Relaxed structures: Ca2OsInO6

One point defect at a time was put into Ca2OsInO6: Ca-on-In antisite; F interstitial. The perfect cell has 40 atoms. Its lattice was held, and the atoms relaxed.

A neutral Ca-on-In antisite in Ca2OsInO6 (P21/c), 40-atom cell, spin-polarized, not the ground state, relaxed in r2SCAN:
{"group": "P-1", "cell": {"a": 7.898, "b": 7.898, "c": 9.563, "alpha": 113.31, "beta": 113.31, "gamma": 92.24}, "sites": [["Ca", "1f", 0.5, 0, 0.5], ["Ca", "2i", 0.0874, 0.1459, 0.2494], ["Ca", "2i", 0.1012, 0.6619, 0.2466], ["Ca", "2i", 0.3958, 0.8391, 0.7496], ["Ca", "2i", 0.4112, 0.3508, 0.7467], ["In", "1g", 0, 0.5, 0.5], ["In", "2i", 0.2512, 0.2502, 0.0017], ["O", "2i", 0.0436, 0.8299, 0.0556], ["O", "2i", 0.0543, 0.5959, 0.7586], ["O", "2i", 0.0842, 0.7932, 0.5539], ["O", "2i", 0.1539, 0.1905, 0.7385], ["O", "2i", 0.2052, 0.0284, 0.447], ["O", "2i", 0.2236, 0.5346, 0.0489], ["O", "2i", 0.2706, 0.9613, 0.9419], ["O", "2i", 0.2867, 0.4719, 0.5513], ["O", "2i", 0.3505, 0.3024, 0.2632], ["O", "2i", 0.4125, 0.6925, 0.4351], ["O", "2i", 0.4386, 0.896, 0.2257], ["O", "2i", 0.4525, 0.6659, 0.9336], ["Os", "1b", 0, 0, 0.5], ["Os", "1h", 0.5, 0.5, 0.5], ["Os", "2i", 0.2502, 0.7485, 0.9964]]}

A neutral Ca-on-In antisite in Ca2OsInO6 (P21/c), 40-atom cell, spin-polarized, not the ground state, relaxed in PBEsol:
{"group": "P-1", "cell": {"a": 7.877, "b": 7.877, "c": 9.529, "alpha": 113.24, "beta": 113.24, "gamma": 92.39}, "sites": [["Ca", "1f", 0.5, 0, 0.5], ["Ca", "2i", 0.0868, 0.1466, 0.2508], ["Ca", "2i", 0.102, 0.6638, 0.2475], ["Ca", "2i", 0.3959, 0.8376, 0.7493], ["Ca", "2i", 0.4123, 0.3504, 0.7458], ["In", "1g", 0, 0.5, 0.5], ["In", "2i", 0.2511, 0.2502, 0.0016], ["O", "2i", 0.0459, 0.8322, 0.0583], ["O", "2i", 0.0522, 0.5956, 0.7599], ["O", "2i", 0.0858, 0.7949, 0.5566], ["O", "2i", 0.1541, 0.1928, 0.7377], ["O", "2i", 0.2058, 0.0279, 0.4461], ["O", "2i", 0.2236, 0.5358, 0.0506], ["O", "2i", 0.2707, 0.9603, 0.9405], ["O", "2i", 0.2868, 0.4716, 0.5523], ["O", "2i", 0.35, 0.3008, 0.2638], ["O", "2i", 0.412, 0.6924, 0.4337], ["O", "2i", 0.4405, 0.8967, 0.2258], ["O", "2i", 0.4504, 0.664, 0.9314], ["Os", "1b", 0, 0, 0.5], ["Os", "1h", 0.5, 0.5, 0.5], ["Os", "2i", 0.25, 0.7486, 0.9966]]}

A neutral Ca-on-In antisite in Ca2OsInO6 (P21/c), 40-atom cell, spin-polarized, not the ground state, relaxed in r2SCAN+D3(BJ)-ATM:
{"group": "P-1", "cell": {"a": 7.881, "b": 7.881, "c": 9.541, "alpha": 113.31, "beta": 113.31, "gamma": 92.26}, "sites": [["Ca", "1f", 0.5, 0, 0.5], ["Ca", "2i", 0.0873, 0.146, 0.2494], ["Ca", "2i", 0.1011, 0.6622, 0.2465], ["Ca", "2i", 0.3961, 0.839, 0.7496], ["Ca", "2i", 0.4116, 0.3506, 0.7467], ["In", "1g", 0, 0.5, 0.5], ["In", "2i", 0.2513, 0.2502, 0.0017], ["O", "2i", 0.0435, 0.8304, 0.0557], ["O", "2i", 0.0538, 0.5956, 0.7584], ["O", "2i", 0.0846, 0.7933, 0.5541], ["O", "2i", 0.1542, 0.1909, 0.7386], ["O", "2i", 0.2054, 0.0286, 0.4467], ["O", "2i", 0.2232, 0.5345, 0.0491], ["O", "2i", 0.2711, 0.9614, 0.9418], ["O", "2i", 0.2866, 0.4715, 0.5514], ["O", "2i", 0.3502, 0.3021, 0.263], ["O", "2i", 0.412, 0.6928, 0.4352], ["O", "2i", 0.4389, 0.8963, 0.226], ["O", "2i", 0.4526, 0.6653, 0.9336], ["Os", "1b", 0, 0, 0.5], ["Os", "1h", 0.5, 0.5, 0.5], ["Os", "2i", 0.2501, 0.7485, 0.9964]]}

A neutral F interstitial in Ca2OsInO6 (P21/c), 40-atom cell, spin-polarized, not the ground state, relaxed in r2SCAN:
41
Lattice="5.4749 -5.6929 -0.0214 -5.4749 -5.6929 0.0214 5.4275 0 -7.8735" pbc="T T T"
In 5.38 -5.702 -7.867
O 6.464 -9.588 -7.613
O 1.639 -6.943 -7.511
O 6.531 -3.92 -7.481
O 7.098 -6.985 -7.411
O 3.172 -3.519 -6.095
O 3.213 -8.674 -5.982
Ca 5.401 -2.54 -5.992
Ca 5.505 -8.263 -5.917
Ca 2.586 -5.636 -5.907
Ca 7.928 -5.276 -5.917
O 4.874 -5.959 -5.797
O -0.024 -5.665 -5.735
F 3.566 -1.326 -5.563
O 6.405 -4.023 -4.419
O 6.971 -6.747 -4.249
O 1.7 -6.667 -4.109
O 0.925 -3.891 -4.138
In 2.785 -2.781 -4.065
In 2.699 -8.553 -3.898
Os 5.407 -5.672 -3.924
Os 0.062 -5.625 -3.866
O -1.632 -4.654 -3.6
O 3.878 -4.529 -3.477
O 4.401 -7.278 -3.425
O -0.86 -7.224 -3.351
O 6.01 -5.459 -2.073
Ca -2.699 -6.033 -2.029
Ca 2.786 -6.016 -1.982
O 0.568 -5.385 -2.005
Ca -0.034 -3.116 -1.953
Ca -0.1 -8.878 -1.905
O 2.14 -8.296 -1.868
O 2.246 -2.649 -1.907
O -1.763 -4.507 -0.582
O -1.166 -7.485 -0.374
O 3.68 -4.543 -0.372
O -1.146 -1.842 -0.31
In 5.428 -5.721 -0.045
Os -2.785 -2.929 0.006
Os 2.716 -2.861 -0.036

A neutral F interstitial in Ca2OsInO6 (P21/c), 40-atom cell, spin-polarized, not the ground state, relaxed in PBEsol:
41
Lattice="5.4524 -5.6845 -0.0201 -5.4524 -5.6845 0.0201 5.4034 0 -7.8483" pbc="T T T"
In 5.337 -5.691 -7.825
O 6.447 -9.568 -7.579
O 1.654 -6.931 -7.466
O 7.077 -6.975 -7.378
O 6.492 -3.904 -7.443
O 3.209 -3.502 -6.098
O 3.214 -8.694 -5.966
Ca 5.388 -2.498 -5.96
Ca 5.485 -8.257 -5.899
Ca 2.522 -5.575 -5.866
Ca 7.882 -5.265 -5.897
O 4.811 -5.975 -5.762
O 0.008 -5.663 -5.739
F 3.554 -1.302 -5.558
O 6.359 -4.024 -4.422
O 6.938 -6.731 -4.249
O 1.704 -6.651 -4.078
O 0.932 -3.876 -4.149
In 2.789 -2.77 -4.054
In 2.685 -8.544 -3.888
Os 5.376 -5.669 -3.908
Os 0.063 -5.617 -3.849
O -1.626 -4.655 -3.593
O 3.852 -4.541 -3.453
O 4.392 -7.271 -3.387
O -0.869 -7.244 -3.331
O 6.01 -5.436 -2.074
Ca -2.669 -6.039 -2.035
Ca 2.759 -6.012 -1.973
O 0.559 -5.384 -1.982
Ca -0.03 -3.131 -1.954
Ca -0.109 -8.867 -1.901
O 2.112 -8.276 -1.86
O 2.219 -2.637 -1.888
O -1.767 -4.492 -0.613
O -1.154 -7.495 -0.368
O 3.652 -4.537 -0.391
O -1.138 -1.845 -0.334
In 5.407 -5.712 -0.05
Os -2.766 -2.918 -0.003
Os 2.703 -2.86 -0.028

A neutral F interstitial in Ca2OsInO6 (P21/c), 40-atom cell, spin-polarized, not the ground state, relaxed in r2SCAN+D3(BJ)-ATM:
41
Lattice="5.462 -5.6814 -0.0219 -5.462 -5.6814 0.0219 5.4154 0 -7.8556" pbc="T T T"
In 5.368 -5.691 -7.848
O 6.45 -9.57 -7.59
O 1.636 -6.928 -7.493
O 6.512 -3.911 -7.463
O 7.083 -6.968 -7.393
O 3.177 -3.514 -6.08
O 3.207 -8.657 -5.967
Ca 5.396 -2.529 -5.974
Ca 5.492 -8.246 -5.901
Ca 2.578 -5.621 -5.895
Ca 7.911 -5.263 -5.904
O 4.859 -5.949 -5.785
O -0.028 -5.645 -5.723
F 3.561 -1.322 -5.556
O 6.387 -4.012 -4.41
O 6.957 -6.733 -4.242
O 1.696 -6.655 -4.105
O 0.924 -3.88 -4.127
In 2.78 -2.776 -4.058
In 2.692 -8.537 -3.888
Os 5.393 -5.662 -3.915
Os 0.062 -5.613 -3.857
O -1.631 -4.645 -3.59
O 3.865 -4.523 -3.466
O 4.392 -7.268 -3.417
O -0.858 -7.213 -3.344
O 5.999 -5.447 -2.069
Ca -2.691 -6.024 -2.024
Ca 2.78 -6.006 -1.975
O 0.569 -5.376 -1.999
Ca -0.102 -8.862 -1.901
O 2.131 -8.279 -1.864
Ca -0.033 -3.111 -1.947
O 2.24 -2.645 -1.905
O -1.759 -4.499 -0.583
O -1.161 -7.471 -0.375
O 3.669 -4.537 -0.372
O -1.142 -1.837 -0.314
In 5.415 -5.709 -0.047
Os -2.777 -2.922 0.007
Os 2.709 -2.855 -0.036
